Trigonal KCd2Zn2As3 from first principles

The starting structure is a calculated one from the Open Quantum Materials Database.

Method
The geometry is from HSE06 (420 eV cutoff) under symmetry constraints. Single-point runs followed with r2SCAN+SOC. Values from r2SCAN and the machine-learned potential PET-MAD-S 1.6 follow a separate relaxation.

Computing times, on virtual CPUs of a shared Intel Xeon server
Method | k-points | One run
HSE06 | 7×7×7 | 77 s on 12 CPUs
r2SCAN | 7×7×7 | 1.9 min on 1 CPU
r2SCAN+SOC | 7×7×7 | 1.8 min on 2 CPUs
HSE12 | 4×4×4 | 89 s on 2 CPUs
PET-MAD-S 1.6 | n/a | under 1 s on 1 CPU
One run is the wall time to compute the 8-atom cell from scratch, at fixed geometry with those k-points, plus any analysis of its bands, orbitals and charges, which differs between methods. Semilocal runs correct the energies, forces and stresses of HSE12 for a coarse k-mesh, and a single run's time leaves them out.

Structure
The crystal is trigonal (R-3m). Its primitive cell in extended XYZ format, in Å:
8
Lattice="4.2592 0 0 -2.1296 -3.6886 0 0 2.4591 -12.6133" pbc="T T T"
K 0 0 0
Zn 2.13 1.23 -9.875
Zn 0 -2.459 -2.738
As 2.13 1.23 -6.307
As 2.13 -1.23 -2.39
As 0 0 -10.224
Cd 2.13 -1.23 -5.06
Cd 0 0 -7.554

Cd has 4 As at 2.67 to 2.76 Å.

Stability
At 0 K, PBEsol in a DFT program finds no imaginary vibration at the zone centre.

Properties
Property | Method and value
Band gap (eV) | HSE06 gives 0.51, r2SCAN gives 0.29, r2SCAN+SOC gives 0.20
Formation energy (eV/atom) | HSE06 gives −0.363, r2SCAN gives −0.371, PET-MAD-S 1.6 gives −0.374
Volume per atom (Å³) | HSE06 gives 24.77, r2SCAN gives 24.43, PET-MAD-S 1.6 gives 24.48
Bulk modulus (GPa) | PET-MAD-S 1.6 gives 43
Shear modulus (GPa) | PET-MAD-S 1.6 gives 22
Debye temperature from elasticity (K) | PET-MAD-S 1.6 gives 236
Highest TO phonon at Γ (cm⁻¹) | PET-MAD-S 1.6 gives 229

PBEsol in a DFT program disagrees on the formation energy, giving −0.222 eV/atom. The hybrid HSE12 in a DFT program disagrees on the band gap, giving 0.76 eV.